BaCaTiSnO6 (I-4)

This crystal was modelled from SrCaTi2O6 (I-42m; itself made from SrTiO3 by substitution) by replacing 50% of the Ti by Sn in an ordered pattern, then replacing Sr by Ba.

VASP relaxed the cell in PBE, with PBE PAW potentials (O, Ca_sv, Ti_sv, Sn_d, Ba_sv), a 520 eV cutoff, Gaussian smearing of 0.02 eV. A copy was also relaxed with the machine-learned potential SevenNet-0.

Computing times, on virtual CPUs of a shared server
Method | k-points | One run
PBE (VASP) | 6×6×6 | 2.9 min on 1 CPU
SevenNet-0 | n/a | under 1 s on 1 CPU
One run is the wall time to compute the 10-atom cell from scratch, at fixed geometry with those k-points, plus any analysis of its bands, orbitals and charges, which differs between methods.

The crystal is tetragonal (I-4). Its primitive cell in fractional coordinates:
a, b, c = 5.719, 5.719, 5.719 Å; α, β, γ = 120.57°, 120.57°, 89.01°
O 0.5199 0.5329 0.591
O 0.0711 0.4801 0.013
O 0.4671 0.0581 0.987
O 0.9419 0.9289 0.409
O 0.4934 0.9934 0.5
O 0.0066 0.5066 0.5
Ca 0.5 0.5 0
Sn 0.75 0.25 0.5
Ti 0.25 0.75 0.5
Ba 0 0 0

Ca has 8 O at 2.50 to 2.84 Å; Ti has 6 O at 1.99 Å; Sn has 6 O at 2.09 Å.

Band gap (eV): PBE gives 2.67
Formation energy (eV/atom): PBE gives −2.619, SevenNet-0 gives −2.661
Volume per atom (Å³): PBE gives 13.11, SevenNet-0 gives 13.11
Harmonic-mean electron mass (m_e): PBE gives 0.657

In PBE the gap is nearly direct; the valence edge is mainly O p; the conduction edge is mainly Ti d and Sn s.

At 0 K, SevenNet-0 finds it unstable, with imaginary vibration at the zone centre (down to 85i cm⁻¹).